Relaxed structures from a DFT study of Cl on N's site in BN (F-43m)

They can include metastable forms, forms that only their symmetry keeps from distorting, and reference structures, such as a clean host or a free molecule. Many lattices were held, and may come from another functional.

A supercell with the defect (32 B, 1 Cl and 31 N atoms, charge +2), relaxed in r2SCAN:
64
Lattice="0 7.2267 0 -7.2267 0 0 0 0 7.2267" pbc="T T T"
B -3.596 0 -0.001
B -1.824 1.807 -0.001
B -0.001 3.631 -0.001
B -5.42 5.402 -0.001
Cl -6.323 0.903 0.903
N -2.71 0.903 0.903
N -4.495 2.732 0.894
N -0.925 2.732 0.912
N -6.323 4.517 0.903
N -2.71 4.517 0.903
N -4.495 6.302 0.912
N -0.925 6.302 0.894
B -1.824 0 1.807
B -3.596 1.807 1.807
B -5.42 3.631 1.807
B -1.83 3.637 1.816
B -3.59 5.397 1.816
B -0.001 5.402 1.807
B -0.167 1.974 1.973
B -5.253 7.06 1.973
N -4.495 0.894 2.731
N -0.925 0.912 2.731
N -6.332 2.732 2.731
N -2.716 2.713 2.713
N -4.514 4.511 2.713
N -0.906 4.522 2.713
N -6.315 6.302 2.731
N -2.705 6.321 2.713
B -0.001 0 3.631
B -5.42 1.807 3.631
B -1.83 1.816 3.637
B -3.612 3.615 3.615
B -0.009 3.637 3.637
B -5.411 5.397 3.637
B -1.809 5.418 3.615
B -3.59 7.218 3.637
N -6.323 0.903 4.517
N -2.71 0.903 4.517
N -4.514 2.713 4.511
N -0.906 2.713 4.522
N -6.323 4.517 4.517
N -2.71 4.517 4.517
N -4.514 6.321 4.522
N -0.906 6.321 4.511
B -5.42 0 5.402
B -3.59 1.816 5.397
B -0.001 1.807 5.402
B -5.411 3.637 5.397
B -1.809 3.615 5.418
B -3.612 5.418 5.418
B -0.009 5.397 5.397
B -1.83 7.218 5.397
N -4.495 0.912 6.302
N -0.925 0.894 6.302
N -6.315 2.732 6.302
N -2.705 2.713 6.321
N -4.514 4.522 6.321
N -0.906 4.511 6.321
N -6.332 6.302 6.302
N -2.716 6.321 6.321
B -5.253 1.973 7.06
B -0.167 7.06 7.06
B -3.59 3.637 7.218
B -1.83 5.397 7.218

A supercell with the defect (108 B, 1 Cl and 107 N atoms, charge +2), relaxed in r2SCAN:
216
Lattice="0 10.84 0 -10.84 0 0 0 0 10.84" pbc="T T T"
B -7.198 0.001 0.001
B -1.836 1.806 0.001
B 0.001 3.642 0.001
B -1.812 5.425 -0.001
B -9.034 9.004 0.001
B -5.415 9.028 -0.001
Cl -9.936 0.904 0.903
N -6.318 0.903 0.903
N -2.716 0.903 0.903
N -8.105 2.735 0.892
N -4.517 2.712 0.903
N -0.928 2.735 0.915
N -9.937 4.522 0.903
N -6.314 4.526 0.902
N -2.719 4.526 0.905
N -8.128 6.323 0.903
N -4.517 6.323 0.903
N -0.905 6.323 0.903
N -9.937 8.124 0.903
N -6.314 8.121 0.905
N -2.719 8.121 0.902
N -8.105 9.912 0.915
N -4.517 9.935 0.903
N -0.928 9.912 0.892
B -1.836 0.001 1.806
B -7.198 1.806 1.806
B -3.623 1.812 1.812
B -9.034 3.642 1.806
B -5.415 3.619 1.808
B -1.843 3.65 1.821
B -7.221 5.425 1.808
B -3.62 5.427 1.81
B -0.005 5.43 1.812
B -9.028 7.217 1.812
B -5.413 7.22 1.81
B -1.812 7.222 1.808
B -7.19 8.997 1.821
B -3.618 9.028 1.808
B 0.001 9.004 1.806
B -5.41 10.835 1.812
B -0.174 1.98 1.981
B -8.86 10.666 1.981
N -8.105 0.891 2.735
N -4.517 0.903 2.712
N -0.928 0.915 2.735
N -9.949 2.735 2.735
N -6.324 2.709 2.709
N -2.721 2.718 2.718
N -8.131 4.516 2.709
N -4.519 4.519 2.712
N -0.911 4.528 2.718
N -9.937 6.323 2.712
N -6.321 6.321 2.712
N -2.712 6.326 2.712
N -8.123 8.119 2.718
N -4.514 8.128 2.712
N -0.902 8.13 2.709
N -9.925 9.912 2.735
N -6.312 9.929 2.718
N -2.71 9.938 2.709
B -3.618 -0.001 3.619
B 0.001 0.001 3.642
B -9.034 1.806 3.642
B -5.415 1.808 3.619
B -7.225 3.615 3.615
B -3.623 3.622 3.622
B -9.032 5.425 3.619
B -5.42 5.42 3.616
B -1.815 5.43 3.622
B -7.218 7.217 3.622
B -3.614 7.226 3.616
B -0.001 7.222 3.619
B -5.41 9.025 3.622
B -1.808 9.032 3.615
B -1.844 1.821 3.65
B -0.014 3.65 3.65
B -9.019 8.996 3.65
B -7.19 10.826 3.65
N -9.937 0.903 4.523
N -6.314 0.902 4.526
N -2.719 0.905 4.526
N -8.131 2.709 4.517
N -4.519 2.712 4.519
N -0.911 2.718 4.528
N -9.938 4.526 4.526
N -6.325 4.515 4.515
N -2.714 4.52 4.52
N -8.128 6.321 4.519
N -4.517 6.323 4.518
N -0.905 6.326 4.519
N -9.935 8.121 4.526
N -6.32 8.126 4.52
N -2.709 8.131 4.516
N -8.122 9.929 4.528
N -4.514 9.935 4.519
N -0.902 9.938 4.517
B -1.812 -0.001 5.425
B -7.221 1.808 5.425
B -3.62 1.81 5.427
B -0.005 1.812 5.43
B -9.032 3.619 5.425
B -5.42 3.617 5.42
B -1.815 3.622 5.43
B -7.223 5.421 5.42
B -3.616 5.423 5.423
B -0.003 5.427 5.427
B -9.03 7.22 5.427
B -5.417 7.224 5.423
B -1.81 7.226 5.42
B -7.218 9.025 5.43
B -3.614 9.03 5.42
B -0.001 9.028 5.425
B -9.028 10.835 5.43
B -5.413 10.837 5.427
N -8.128 0.903 6.323
N -4.517 0.903 6.323
N -0.905 0.903 6.323
N -9.937 2.712 6.323
N -6.321 2.712 6.321
N -2.712 2.712 6.326
N -8.128 4.519 6.321
N -4.517 4.518 6.323
N -0.905 4.519 6.326
N -9.937 6.323 6.323
N -6.322 6.323 6.323
N -2.711 6.323 6.323
N -8.128 8.128 6.326
N -4.517 8.129 6.323
N -0.905 8.128 6.321
N -9.937 9.935 6.323
N -6.321 9.935 6.326
N -2.712 9.935 6.321
B -7.221 -0.001 7.222
B -9.028 1.812 7.217
B -5.413 1.81 7.22
B -1.812 1.808 7.222
B -7.218 3.622 7.217
B -3.614 3.617 7.226
B -0.001 3.619 7.222
B -9.03 5.427 7.22
B -5.417 5.423 7.224
B -1.81 5.421 7.226
B -7.223 7.226 7.226
B -3.616 7.224 7.224
B -0.003 7.22 7.22
B -9.032 9.028 7.222
B -5.42 9.03 7.226
B -1.815 9.025 7.217
B -3.62 10.837 7.22
B -0.005 10.835 7.217
N -9.937 0.903 8.124
N -6.314 0.905 8.121
N -2.719 0.902 8.121
N -8.122 2.718 8.119
N -4.514 2.712 8.128
N -0.902 2.709 8.13
N -9.935 4.526 8.121
N -6.32 4.52 8.126
N -2.709 4.515 8.131
N -8.128 6.326 8.128
N -4.517 6.323 8.129
N -0.905 6.321 8.128
N -9.938 8.121 8.121
N -6.325 8.131 8.131
N -2.714 8.126 8.126
N -8.131 9.938 8.13
N -4.519 9.935 8.128
N -0.911 9.929 8.119
B -9.034 0.001 9.004
B -5.415 -0.001 9.028
B -7.19 1.821 8.996
B -3.618 1.808 9.028
B 0.001 1.806 9.004
B -5.41 3.622 9.025
B -1.808 3.615 9.032
B -9.019 3.651 8.996
B -7.218 5.43 9.025
B -3.614 5.421 9.03
B -0.001 5.425 9.028
B -9.032 7.222 9.028
B -5.42 7.226 9.03
B -1.815 7.217 9.025
B -7.225 9.032 9.032
B -3.623 9.025 9.025
B -0.014 8.997 8.996
B -1.843 10.826 8.996
N -8.105 0.915 9.912
N -4.517 0.903 9.935
N -0.928 0.891 9.912
N -9.925 2.735 9.912
N -6.312 2.718 9.929
N -2.71 2.709 9.938
N -8.122 4.528 9.929
N -4.514 4.519 9.935
N -0.902 4.516 9.938
N -9.937 6.323 9.935
N -6.321 6.326 9.935
N -2.712 6.321 9.935
N -8.131 8.13 9.938
N -4.519 8.128 9.935
N -0.911 8.119 9.929
N -9.949 9.912 9.912
N -6.324 9.938 9.938
N -2.721 9.929 9.929
B -8.859 1.981 10.666
B -0.174 10.666 10.666
B -5.41 1.812 10.835
B -3.618 3.619 10.839
B -7.19 3.651 10.826
B -9.028 5.43 10.835
B -5.413 5.427 10.837
B -7.221 7.222 10.839
B -3.62 7.22 10.837
B -0.005 7.217 10.835
B -1.844 8.996 10.826
B -3.623 10.835 10.835

A supercell with the defect (32 B, 1 Cl and 31 N atoms, charge +2), relaxed in HSE06 with r2SCAN's correction to the forces for the k-mesh:
64
Lattice="0 7.1949 0 -7.1949 0 0 0 0 7.1949" pbc="T T T"
Cl -6.297 0.898 0.901
N -2.699 0.898 0.9
N -4.476 2.719 0.893
N -0.922 2.719 0.908
N -6.296 4.496 0.9
N -2.699 4.496 0.9
N -4.476 6.273 0.908
N -0.922 6.273 0.893
B -1.815 0 1.798
B -3.579 1.8 1.798
B -5.395 3.616 1.798
B -1.821 3.621 1.807
B -3.574 5.374 1.807
B 0 5.38 1.799
B -0.164 1.965 1.963
B -5.23 7.031 1.963
N -4.476 0.891 2.721
N -0.922 0.906 2.721
N -6.304 2.719 2.721
N -2.704 2.7 2.702
N -4.495 4.491 2.702
N -0.903 4.501 2.702
N -6.289 6.273 2.721
N -2.694 6.292 2.702
B 0 0 3.614
B -5.394 1.8 3.614
B -1.821 1.809 3.619
B -3.595 3.6 3.598
B -0.008 3.621 3.619
B -5.386 5.374 3.619
B -1.8 5.395 3.598
B -3.574 7.187 3.619
N -6.296 0.898 4.498
N -2.699 0.898 4.498
N -4.495 2.7 4.493
N -0.903 2.7 4.503
N -6.296 4.496 4.498
N -2.699 4.496 4.498
N -4.495 6.292 4.503
N -0.903 6.292 4.493
B -5.394 0 5.378
B -3.574 1.809 5.372
B 0 1.8 5.378
B -5.386 3.621 5.372
B -1.8 3.6 5.393
B -3.595 5.395 5.393
B -0.008 5.374 5.372
B -1.821 7.187 5.372
N -4.476 0.906 6.275
N -0.922 0.891 6.275
N -6.289 2.719 6.275
N -2.694 2.7 6.294
N -4.495 4.501 6.294
N -0.903 4.491 6.294
N -6.304 6.273 6.275
N -2.704 6.292 6.294
B -5.23 1.965 7.029
B -0.164 7.031 7.029
B -3.579 0 7.193
B -1.815 1.8 7.193
B -3.574 3.621 7.185
B 0 3.616 7.193
B -5.394 5.38 7.193
B -1.821 5.374 7.185

A supercell with the defect (32 B, 1 Cl and 31 N atoms, charge +2), relaxed in PBEsol with r2SCAN's correction to the forces for the k-mesh:
64
Lattice="0 7.2134 0 -7.2134 0 0 0 0 7.2134" pbc="T T T"
Cl -6.312 0.901 0.902
N -2.706 0.901 0.903
N -4.487 2.726 0.896
N -0.924 2.726 0.909
N -6.313 4.507 0.903
N -2.706 4.507 0.903
N -4.488 6.289 0.909
N -0.925 6.289 0.897
B -1.82 0 1.803
B -3.589 1.805 1.803
B -5.408 3.625 1.803
B -1.825 3.63 1.812
B -3.583 5.388 1.812
B 0 5.394 1.803
B -0.164 1.969 1.968
B -5.244 7.049 1.968
N -4.488 0.894 2.728
N -0.925 0.907 2.728
N -6.319 2.726 2.728
N -2.711 2.707 2.709
N -4.507 4.502 2.709
N -0.905 4.512 2.709
N -6.307 6.289 2.728
N -2.701 6.308 2.709
B 0 0 3.623
B -5.408 1.805 3.623
B -1.825 1.814 3.628
B -3.604 3.61 3.607
B -0.008 3.63 3.628
B -5.4 5.388 3.628
B -1.804 5.409 3.608
B -3.583 7.205 3.628
N -6.313 0.901 4.509
N -2.706 0.901 4.509
N -4.507 2.707 4.504
N -0.905 2.707 4.514
N -6.313 4.507 4.509
N -2.706 4.507 4.509
N -4.507 6.308 4.514
N -0.905 6.308 4.505
B -5.408 0 5.392
B -3.583 1.814 5.386
B 0 1.805 5.392
B -5.399 3.631 5.386
B -1.804 3.61 5.407
B -3.604 5.409 5.407
B -0.008 5.388 5.386
B -1.825 7.205 5.386
N -4.487 0.907 6.291
N -0.924 0.894 6.291
N -6.306 2.726 6.291
N -2.701 2.707 6.31
N -4.507 4.512 6.31
N -0.905 4.502 6.31
N -6.319 6.289 6.291
N -2.711 6.308 6.31
B -5.243 1.971 7.046
B -0.164 7.049 7.048
B -3.589 0 7.212
B -1.819 1.805 7.212
B -3.583 3.631 7.203
B 0 3.625 7.212
B -5.408 5.394 7.212
B -1.825 5.388 7.203
